Relaxed structures: RuIr8

In RuIr8, every Ir atom was replaced by Co or Cu. Each began in the structure of RuIr8, and the atoms and the lattice relaxed within its symmetry.

RuCo8 (I4/mmm), held on the lattice of RuIr8, spin-polarized, relaxed in r2SCAN (VASP):
{"group": "I4/mmm", "cell": {"a": 8.156, "c": 3.844}, "sites": [["Co", "8h", 0.1684, 0.1684, 0.5], ["Co", "8i", 0, 0.3368, 0], ["Ru", "2a", 0, 0, 0]]}

RuCo8 (I4/mmm), held on the lattice of RuIr8, spin-polarized, relaxed in PBEsol (Quantum ESPRESSO):
{"group": "I4/mmm", "cell": {"a": 8.109, "c": 3.822}, "sites": [["Co", "8h", 0.1714, 0.1714, 0.5], ["Co", "8i", 0, 0.339, 0], ["Ru", "2a", 0, 0, 0]]}
